Relaxed structures: MoIr

The outermost plane of Ir on both faces of a (110) film of MoIr was replaced by Co, Cu or Rh. The film has 10 atoms in its cell. They relaxed, at the in-plane lattice that an earlier step gave it.

A (110) film of MoIr, about 10 Å thick ({100} on the underlying cubic axes), relaxed in PBEsol (our DFT code):
10
Lattice="3.8782 0 0 0 3.8731 0 0 0 20.7462" pbc="T T F"
Ir 1.939 0 6.6
Mo 0 1.937 6.596
Mo 0 0 8.385
Ir 1.939 1.937 8.442
Ir 1.939 0 10.373
Mo 0 1.937 10.373
Ir 1.939 1.937 12.304
Mo 0 0 12.361
Ir 1.939 0 14.146
Mo 0 1.937 14.15

A (110) film of MoIr, about 10 Å thick ({100} on the underlying cubic axes), relaxed in vdW-DF3-opt2 (Quantum ESPRESSO):
10
Lattice="3.8782 0 0 0 3.8731 0 0 0 20.7462" pbc="T T F"
Ir 1.939 0 6.55
Mo 0 1.937 6.547
Mo 0 0 8.361
Ir 1.939 1.937 8.426
Ir 1.939 0 10.373
Mo 0 1.937 10.373
Ir 1.939 1.937 12.32
Mo 0 0 12.386
Ir 1.939 0 14.196
Mo 0 1.937 14.199

A (110) film of MoIr, about 10 Å thick ({100} on the underlying cubic axes), relaxed in r2SCAN (our DFT code):
10
Lattice="3.8782 0 0 0 3.8731 0 0 0 20.7462" pbc="T T F"
Ir 1.939 0 6.562
Mo 0 1.937 6.552
Mo 0 0 8.362
Ir 1.939 1.937 8.426
Ir 1.939 0 10.373
Mo 0 1.937 10.373
Ir 1.939 1.937 12.32
Mo 0 0 12.384
Ir 1.939 0 14.184
Mo 0 1.937 14.194

A (110) film of MoIr, about 10 Å thick ({100} on the underlying cubic axes), with Co for the outermost Ir, spin-polarized, relaxed in PBEsol (our DFT code):
10
Lattice="3.8782 0 0 0 3.8731 0 0 0 20.5814" pbc="T T F"
Mo 0 1.937 6.58
Co 1.939 0 6.68
Mo 0 0 8.296
Ir 1.939 1.937 8.342
Ir 1.939 0 10.291
Mo 0 1.937 10.291
Ir 1.939 1.937 12.239
Mo 0 0 12.286
Co 1.939 0 13.901
Mo 0 1.937 14.001

A (110) film of MoIr, about 10 Å thick ({100} on the underlying cubic axes), with Co for the outermost Ir, spin-polarized, relaxed in r2SCAN (our DFT code) (doubtful):
10
Lattice="3.8782 0 0 0 3.8731 0 0 0 20.5814" pbc="T T F"
Mo 0 1.937 6.51
Co 1.939 0 6.574
Mo 0 0 8.297
Ir 1.939 1.937 8.324
Ir 1.939 0 10.291
Mo 0 1.937 10.291
Mo 0 0 12.284
Ir 1.939 1.937 12.257
Co 1.939 0 14.008
Mo 0 1.937 14.071

A (110) film of MoIr, about 10 Å thick ({100} on the underlying cubic axes), with Cu for the outermost Ir, relaxed in PBEsol (our DFT code):
10
Lattice="3.8782 0 0 0 3.8731 0 0 0 20.5814" pbc="T T F"
Cu 1.939 0 6.582
Mo 0 1.937 6.583
Mo 0 0 8.321
Ir 1.939 1.937 8.34
Ir 1.939 0 10.291
Mo 0 1.937 10.291
Ir 1.939 1.937 12.242
Mo 0 0 12.26
Cu 1.939 0 13.999
Mo 0 1.937 13.998

A (110) film of MoIr, about 10 Å thick ({100} on the underlying cubic axes), with Cu for the outermost Ir, relaxed in r2SCAN (our DFT code):
10
Lattice="3.8782 0 0 0 3.8731 0 0 0 20.5814" pbc="T T F"
Cu 1.939 0 6.544
Mo 0 1.937 6.542
Mo 0 0 8.304
Ir 1.939 1.937 8.323
Ir 1.939 0 10.291
Mo 0 1.937 10.291
Mo 0 0 12.278
Ir 1.939 1.937 12.259
Cu 1.939 0 14.038
Mo 0 1.937 14.039

A (110) film of MoIr, about 10 Å thick ({100} on the underlying cubic axes), with Rh for the outermost Ir, relaxed in PBEsol (our DFT code):
10
Lattice="3.8782 0 0 0 3.8731 0 0 0 20.5814" pbc="T T F"
Rh 1.939 0 6.511
Mo 0 1.937 6.571
Mo 0 0 8.307
Ir 1.939 1.937 8.35
Ir 1.939 0 10.291
Mo 0 1.937 10.291
Ir 1.939 1.937 12.231
Mo 0 0 12.274
Mo 0 1.937 14.011
Rh 1.939 0 14.071

A (110) film of MoIr, about 10 Å thick ({100} on the underlying cubic axes), with Rh for the outermost Ir, relaxed in vdW-DF3-opt2 (Quantum ESPRESSO):
10
Lattice="3.8782 0 0 0 3.8731 0 0 0 20.5814" pbc="T T F"
Rh 1.939 0 6.458
Mo 0 1.937 6.522
Mo 0 0 8.282
Ir 1.939 1.937 8.333
Ir 1.939 0 10.291
Mo 0 1.937 10.291
Ir 1.939 1.937 12.248
Mo 0 0 12.3
Rh 1.939 0 14.124
Mo 0 1.937 14.059

A (110) film of MoIr, about 10 Å thick ({100} on the underlying cubic axes), with Rh for the outermost Ir, relaxed in r2SCAN (our DFT code):
10
Lattice="3.8782 0 0 0 3.8731 0 0 0 20.5814" pbc="T T F"
Rh 1.939 0 6.47
Mo 0 1.937 6.535
Mo 0 0 8.285
Ir 1.939 1.937 8.332
Ir 1.939 0 10.291
Mo 0 1.937 10.291
Ir 1.939 1.937 12.249
Mo 0 0 12.296
Mo 0 1.937 14.046
Rh 1.939 0 14.111
